Relaxed structures: BaSrSnGe

In BaSrSnGe, every Sn atom was replaced by Al, Zn or Ga. Each began in the structure of BaSrSnGe, and the atoms and the lattice relaxed within its symmetry.

BaSrSnGe (Amm2), relaxed in PBEsol (our DFT code):
{"group": "Amm2", "cell": {"a": 4.365, "b": 5.013, "c": 12.056}, "sites": [["Ba", "2a", 0, 0, 0.0001], ["Ge", "2b", 0.5, 0, 0.4338], ["Sn", "2a", 0, 0, 0.2906], ["Sr", "2b", 0.5, 0, 0.7271]]}

BaSrSnGe (Amm2), relaxed in LDA (VASP):
{"group": "Amm2", "cell": {"a": 4.324, "b": 4.967, "c": 11.925}, "sites": [["Ba", "2a", 0, 0, 0.0003], ["Ge", "2b", 0.5, 0, 0.4347], ["Sn", "2a", 0, 0, 0.2902], ["Sr", "2b", 0.5, 0, 0.7266]]}

BaSrSnGe (Amm2), relaxed in MS-B86bl (VASP):
{"group": "Amm2", "cell": {"a": 4.467, "b": 5.108, "c": 12.264}, "sites": [["Ba", "2a", 0, 0, 0.9989], ["Ge", "2b", 0.5, 0, 0.4322], ["Sn", "2a", 0, 0, 0.2914], ["Sr", "2b", 0.5, 0, 0.7292]]}

BaSrSnGe (Amm2), relaxed in r2SCAN+D3(BJ)-ATM+SOC (our DFT code):
{"group": "Amm2", "cell": {"a": 4.404, "b": 5.074, "c": 12.09}, "sites": [["Ba", "2a", 0, 0, 0.9995], ["Ge", "2b", 0.5, 0, 0.4335], ["Sn", "2a", 0, 0, 0.2907], ["Sr", "2b", 0.5, 0, 0.728]]}

BaSrSnGe (Amm2), relaxed in HSE06 (our DFT code):
{"group": "Amm2", "cell": {"a": 4.425, "b": 5.098, "c": 12.171}, "sites": [["Ba", "2a", 0, 0, 0.9989], ["Ge", "2b", 0.5, 0, 0.4326], ["Sn", "2a", 0, 0, 0.2912], ["Sr", "2b", 0.5, 0, 0.729]]}

BaSrSnGe (Amm2), relaxed in HSE12s (our DFT code):
{"group": "Amm2", "cell": {"a": 4.423, "b": 5.104, "c": 12.182}, "sites": [["Ba", "2a", 0, 0, 0.9991], ["Ge", "2b", 0.5, 0, 0.4324], ["Sn", "2a", 0, 0, 0.2915], ["Sr", "2b", 0.5, 0, 0.7288]]}

BaSrAlGe (Amm2), relaxed in PBEsol (our DFT code):
{"group": "Amm2", "cell": {"a": 4.31, "b": 4.809, "c": 12.402}, "sites": [["Al", "2a", 0, 0, 0.3018], ["Ba", "2a", 0, 0, 0.0045], ["Ge", "2b", 0.5, 0, 0.4215], ["Sr", "2b", 0.5, 0, 0.7239]]}

BaSrAlGe (Amm2), relaxed in LDA (VASP):
{"group": "Amm2", "cell": {"a": 4.276, "b": 4.757, "c": 12.22}, "sites": [["Al", "2a", 0, 0, 0.3016], ["Ba", "2a", 0, 0, 0.0051], ["Ge", "2b", 0.5, 0, 0.4224], ["Sr", "2b", 0.5, 0, 0.7226]]}

BaSrAlGe (Amm2), relaxed in MS-B86bl (VASP):
{"group": "Amm2", "cell": {"a": 4.378, "b": 4.931, "c": 12.687}, "sites": [["Al", "2a", 0, 0, 0.3025], ["Ba", "2a", 0, 0, 0.0024], ["Ge", "2b", 0.5, 0, 0.4208], ["Sr", "2b", 0.5, 0, 0.726]]}

BaSrAlGe (Amm2), relaxed in r2SCAN+D3(BJ)-ATM+SOC (our DFT code):
{"group": "Amm2", "cell": {"a": 4.341, "b": 4.881, "c": 12.459}, "sites": [["Al", "2a", 0, 0, 0.3018], ["Ba", "2a", 0, 0, 0.0044], ["Ge", "2b", 0.5, 0, 0.4204], ["Sr", "2b", 0.5, 0, 0.725]]}

BaSrAlGe (Amm2), relaxed in HSE06 (our DFT code):
{"group": "Amm2", "cell": {"a": 4.352, "b": 4.903, "c": 12.585}, "sites": [["Al", "2a", 0, 0, 0.3023], ["Ba", "2a", 0, 0, 0.0037], ["Ge", "2b", 0.5, 0, 0.42], ["Sr", "2b", 0.5, 0, 0.7258]]}

BaSrAlGe (Amm2), relaxed in HSE12s (our DFT code):
{"group": "Amm2", "cell": {"a": 4.35, "b": 4.912, "c": 12.587}, "sites": [["Al", "2a", 0, 0, 0.3024], ["Ba", "2a", 0, 0, 0.0038], ["Ge", "2b", 0.5, 0, 0.4199], ["Sr", "2b", 0.5, 0, 0.7256]]}

BaSrZnGe (Amm2), relaxed in PBEsol (our DFT code):
{"group": "Amm2", "cell": {"a": 4.435, "b": 4.737, "c": 11.805}, "sites": [["Ba", "2a", 0, 0, 0.0031], ["Ge", "2b", 0.5, 0, 0.4194], ["Sr", "2b", 0.5, 0, 0.7236], ["Zn", "2a", 0, 0, 0.3056]]}

BaSrZnGe (Amm2), relaxed in LDA (VASP):
{"group": "Amm2", "cell": {"a": 4.392, "b": 4.687, "c": 11.55}, "sites": [["Ba", "2a", 0, 0, 0.0039], ["Ge", "2b", 0.5, 0, 0.42], ["Sr", "2b", 0.5, 0, 0.7227], ["Zn", "2a", 0, 0, 0.3051]]}

BaSrZnGe (Amm2), relaxed in MS-B86bl (VASP):
{"group": "Amm2", "cell": {"a": 4.516, "b": 4.831, "c": 12.263}, "sites": [["Ba", "2a", 0, 0, 0.0014], ["Ge", "2b", 0.5, 0, 0.4175], ["Sr", "2b", 0.5, 0, 0.7261], ["Zn", "2a", 0, 0, 0.3067]]}

BaSrZnGe (Amm2), relaxed in r2SCAN+D3(BJ)-ATM+SOC (our DFT code):
{"group": "Amm2", "cell": {"a": 4.462, "b": 4.767, "c": 11.98}, "sites": [["Ba", "2a", 0, 0, 0.0032], ["Ge", "2b", 0.5, 0, 0.4187], ["Sr", "2b", 0.5, 0, 0.7241], ["Zn", "2a", 0, 0, 0.3056]]}

BaSrZnGe (Amm2), relaxed in HSE06 (our DFT code):
{"group": "Amm2", "cell": {"a": 4.499, "b": 4.795, "c": 12.313}, "sites": [["Ba", "2a", 0, 0, 0.0019], ["Ge", "2b", 0.5, 0, 0.4179], ["Sr", "2b", 0.5, 0, 0.7251], ["Zn", "2a", 0, 0, 0.3068]]}

BaSrZnGe (Amm2), relaxed in HSE12s (our DFT code):
{"group": "Amm2", "cell": {"a": 4.516, "b": 4.818, "c": 12.28}, "sites": [["Ba", "2a", 0, 0, 0.0017], ["Ge", "2b", 0.5, 0, 0.418], ["Sr", "2b", 0.5, 0, 0.725], ["Zn", "2a", 0, 0, 0.3069]]}

BaSrGaGe (Amm2), relaxed in PBEsol (our DFT code):
{"group": "Amm2", "cell": {"a": 4.291, "b": 4.742, "c": 12.261}, "sites": [["Ba", "2a", 0, 0, 0.0055], ["Ga", "2a", 0, 0, 0.2975], ["Ge", "2b", 0.5, 0, 0.4212], ["Sr", "2b", 0.5, 0, 0.7275]]}

BaSrGaGe (Amm2), relaxed in LDA (VASP):
{"group": "Amm2", "cell": {"a": 4.243, "b": 4.688, "c": 12.076}, "sites": [["Ba", "2a", 0, 0, 0.0064], ["Ga", "2a", 0, 0, 0.2973], ["Ge", "2b", 0.5, 0, 0.4216], ["Sr", "2b", 0.5, 0, 0.7264]]}

BaSrGaGe (Amm2), relaxed in MS-B86bl (VASP):
{"group": "Amm2", "cell": {"a": 4.377, "b": 4.835, "c": 12.588}, "sites": [["Ba", "2a", 0, 0, 0.004], ["Ga", "2a", 0, 0, 0.2973], ["Ge", "2b", 0.5, 0, 0.4198], ["Sr", "2b", 0.5, 0, 0.7306]]}

BaSrGaGe (Amm2), relaxed in r2SCAN+D3(BJ)-ATM+SOC (our DFT code):
{"group": "Amm2", "cell": {"a": 4.324, "b": 4.801, "c": 12.304}, "sites": [["Ba", "2a", 0, 0, 0.0054], ["Ga", "2a", 0, 0, 0.2973], ["Ge", "2b", 0.5, 0, 0.4207], ["Sr", "2b", 0.5, 0, 0.7282]]}

BaSrGaGe (Amm2), relaxed in HSE06 (our DFT code):
{"group": "Amm2", "cell": {"a": 4.347, "b": 4.841, "c": 12.449}, "sites": [["Ba", "2a", 0, 0, 0.0046], ["Ga", "2a", 0, 0, 0.2981], ["Ge", "2b", 0.5, 0, 0.4203], ["Sr", "2b", 0.5, 0, 0.7287]]}

BaSrGaGe (Amm2), relaxed in HSE12s (our DFT code):
{"group": "Amm2", "cell": {"a": 4.347, "b": 4.854, "c": 12.454}, "sites": [["Ba", "2a", 0, 0, 0.0046], ["Ga", "2a", 0, 0, 0.2984], ["Ge", "2b", 0.5, 0, 0.4202], ["Sr", "2b", 0.5, 0, 0.7285]]}

BaSrZnGe (Amm2), held on the lattice of BaSrSnGe, relaxed in r2SCAN (our DFT code):
{"group": "Amm2", "cell": {"a": 4.427, "b": 5.098, "c": 12.174}, "sites": [["Ba", "2a", 0, 0, 0.0007], ["Ge", "2b", 0.5, 0, 0.4177], ["Sr", "2b", 0.5, 0, 0.7244], ["Zn", "2a", 0, 0, 0.309]]}

BaSrZnGe (Amm2), held on the lattice of BaSrSnGe, relaxed in PBEsol (our DFT code):
{"group": "Amm2", "cell": {"a": 4.365, "b": 5.013, "c": 12.056}, "sites": [["Ba", "2a", 0, 0, 0.001], ["Ge", "2b", 0.5, 0, 0.4182], ["Sr", "2b", 0.5, 0, 0.7242], ["Zn", "2a", 0, 0, 0.3083]]}

BaSrZnGe (Amm2), held on the lattice of BaSrSnGe, relaxed in LDA (VASP):
{"group": "Amm2", "cell": {"a": 4.325, "b": 4.968, "c": 11.924}, "sites": [["Ba", "2a", 0, 0, 0.0012], ["Ge", "2b", 0.5, 0, 0.4183], ["Sr", "2b", 0.5, 0, 0.7243], ["Zn", "2a", 0, 0, 0.3079]]}

BaSrZnGe (Amm2), held on the lattice of BaSrSnGe, relaxed in MS-B86bl (VASP):
{"group": "Amm2", "cell": {"a": 4.467, "b": 5.108, "c": 12.267}, "sites": [["Ba", "2a", 0, 0, 0.0006], ["Ge", "2b", 0.5, 0, 0.4174], ["Sr", "2b", 0.5, 0, 0.7255], ["Zn", "2a", 0, 0, 0.3081]]}

BaSrZnGe (Amm2), held on the lattice of BaSrSnGe, relaxed in r2SCAN+D3(BJ)-ATM+SOC (our DFT code):
{"group": "Amm2", "cell": {"a": 4.404, "b": 5.074, "c": 12.092}, "sites": [["Ba", "2a", 0, 0, 0.0011], ["Ge", "2b", 0.5, 0, 0.4183], ["Sr", "2b", 0.5, 0, 0.7236], ["Zn", "2a", 0, 0, 0.3086]]}

BaSrZnGe (Amm2), held on the lattice of BaSrSnGe, relaxed in HSE06 (our DFT code):
{"group": "Amm2", "cell": {"a": 4.425, "b": 5.098, "c": 12.171}, "sites": [["Ba", "2a", 0, 0, 0.0004], ["Ge", "2b", 0.5, 0, 0.4198], ["Sr", "2b", 0.5, 0, 0.722], ["Zn", "2a", 0, 0, 0.3095]]}

BaSrZnGe (Amm2), held on the lattice of BaSrSnGe, relaxed in HSE12s (our DFT code):
{"group": "Amm2", "cell": {"a": 4.423, "b": 5.104, "c": 12.181}, "sites": [["Ba", "2a", 0, 0, 0.0003], ["Ge", "2b", 0.5, 0, 0.4199], ["Sr", "2b", 0.5, 0, 0.7218], ["Zn", "2a", 0, 0, 0.3097]]}
